Magnetic moments of CaLaV2O6 (P21)

The starting structure is that of CaYMn2O6 (Pmn21), with Mn replaced by V, and Y replaced by La.

VASP relaxed the atoms and the lattice in PBE+U, with PBE PAW potentials (O, Ca_pv, V_pv, La), a 520 eV cutoff, Gaussian smearing of 0.05 eV, U = 3.25 eV on V d and 3×4×4 k-points along the computed cell's own vectors. r2SCAN was run once at that geometry, with no U, from the same starting spins. The spins are collinear and spin–orbit coupling is left out, so no moment has an orbital part. An atom's moment is the part within a sphere round it, so the atoms' moments needn't add up to the cell's. In a test, such moments on V to Ni lay typically 0.2 to 0.4 μB from measured ordered moments. In a test, a search of spin orders like the one below ended with antiparallel spins for three in four known antiferromagnets, and with parallel ones for seven in eight ferromagnets.

Computing times, on virtual CPUs of a shared Intel Xeon server
Method | k-points | Work | Runs | Total CPU time
PBE+U (VASP) | 3×4×4 | 1 cell of 20 atoms, relaxed | 18 | 22 h
r2SCAN (VASP) | 3×4×4 | 1 cell of 20 atoms, fixed geometry | 1 | 2.1 h
A total includes any relaxation, mostly from another method's geometry, and further runs for band edges, spin states, other properties or references, whose cells and meshes can differ.

A machine-learned potential finds that the relaxed structure, once disturbed, distorts and gains about 7 meV per atom or more. In a metal, r2SCAN tends to overstate moments. The PBE+U formation energy is against the pure elements, each relaxed by the same method but with no U on V. It includes the fitted corrections of Wang et al. (2021) that the Materials Project uses: −0.687 eV for each O and −1.700 eV for each V. In a test on known compounds, such values lay typically 0.05 eV per atom from measured enthalpies, and over 0.18 in one case of ten. It doesn't show whether the crystal is stable against other compounds.

The crystal is monoclinic, P21 (No. 4), with a = 5.534 Å, b = 5.476 Å, c = 7.842 Å, β = 90.5°. These and the sites are of the conventional cell, and the computed one has 20 atoms.

Element | Site | Position | Spin moment in PBE+U (μB) | Spin moment in r2SCAN (μB)
O | 2a | 0.5239, 0.2153, 0.0390 | 0.04 | 0.04
O | 2a | 0.0459, 0.2895, 0.4585 | −0.02 | −0.02
O | 2a | 0.0288, 0.2933, 0.0424 | 0.04 | 0.03
O | 2a | 0.5439, 0.2128, 0.4614 | −0.02 | −0.02
O | 2a | 0.2719, 0.0727, 0.7520 | −0.01 | 0.00
O | 2a | 0.2326, 0.9186, 0.2461 | 0.00 | 0.00
Ca | 2a | 0.2939, 0.4918, 0.2550 | 0.00 | 0.00
V | 2a | 0.2506, 0.0002, 0.0004 | −1.26 | −1.27
V | 2a | 0.2502, 0.0003, 0.4989 | 1.62 | 1.49
La | 2a | 0.7848, 0.0052, 0.2538 | 0.00 | 0.00

Property | Method and value
Net spin moment of the 20-atom cell | PBE+U gives 0.86 μB, r2SCAN gives 0.50 μB
Formation energy | PBE+U gives −3.104 eV/atom
Volume | PBE+U gives 11.88 Å³ per atom

In PBE+U the state given has antiparallel spins that don't cancel, and no gap or one of under 0.1 eV. Its spins started with sizes of 3 μB on V. The crystal was first relaxed from a start with parallel spins, and two other patterns of signs were then tried at that geometry. The lower lay 78 meV per atom of V below the first state, so it was relaxed in its turn and is the one given. The first had parallel spins, with a net moment of 6.00 μB for this cell. An order that wasn't tried may lie lower. The relaxation kept the symmetry of the atoms and their starting spins. Any distortions of under 0.02 Å were then averaged out. The crystal started in the space group Pmn21 and ended in P21. That change may belong to this one state at 0 K, and need not be seen in a sample.